Computed properties of Sr2SnZr3O9 (P4/mmm)

Sr2SnZr3O9 was modelled from Pb2SnTi3O9 (P4/mmm; itself made from PbTiO3 by substitution) by replacing Ti by Zr, then replacing Pb by Sr.

VASP relaxed the cell in r2SCAN, with PBE PAW potentials (O, Sr_sv, Zr_sv, Sn_d), a 520 eV cutoff, Gaussian smearing of 0.02 eV. That geometry also served for the hybrid PBE0@PBE (GPAW). A copy was also relaxed with PBEsol (VASP).

Computing times, on virtual CPUs of a shared Intel Xeon server
Method | k-points | One run
r2SCAN (VASP) | 6×6×2 | not given
PBEsol (VASP) | 6×6×2 | not given
LAK (VASP) | 6×6×2 | not given
PBE0@PBE (GPAW) | 4×4×1 | 4 min on 4 CPUs
One run is the wall time to compute the 15-atom cell from scratch, at fixed geometry with those k-points, plus any analysis of its bands, orbitals and charges, which differs between methods.

A machine-learned potential finds that this structure, once disturbed, distorts and gains at least 64 meV per atom. The PBE0@PBE k-mesh misses a band edge, which was reached by a step of 0.14 eV along the r2SCAN bands.

The crystal is tetragonal (P4/mmm). Its primitive cell in extended XYZ format, in Å:
15
Lattice="4.1494 0 0 0 4.1494 0 0 0 12.4542" pbc="T T T"
O 2.075 2.075 10.379
O 2.075 0 8.346
O 0 2.075 8.346
O 2.075 2.075 6.227
O 2.075 0 4.108
O 0 2.075 4.108
O 2.075 2.075 2.076
O 2.075 0 0
O 0 2.075 0
Zr 2.075 2.075 8.306
Zr 2.075 2.075 4.148
Zr 2.075 2.075 0
Sn 0 0 6.227
Sr 0 0 10.381
Sr 0 0 2.074

Property | Method and value
Band gap (eV) | r2SCAN gives 3.19, PBE0@PBE gives 4.74, PBEsol gives 2.76
Formation energy (eV/atom) | r2SCAN gives −3.238, PBEsol gives −3.047
Volume per atom (Å³) | r2SCAN gives 14.30, PBEsol gives 14.11
Harmonic-mean electron mass (m_e) | r2SCAN gives 0.855, PBEsol gives 0.873

In r2SCAN the gap is indirect; the valence edge is mainly O p; the conduction edge is mainly Sn p and O p.

At 0 K, the machine-learned potential MACE-MPA-0 finds it unstable, with imaginary vibration at the zone centre (down to 156i cm⁻¹).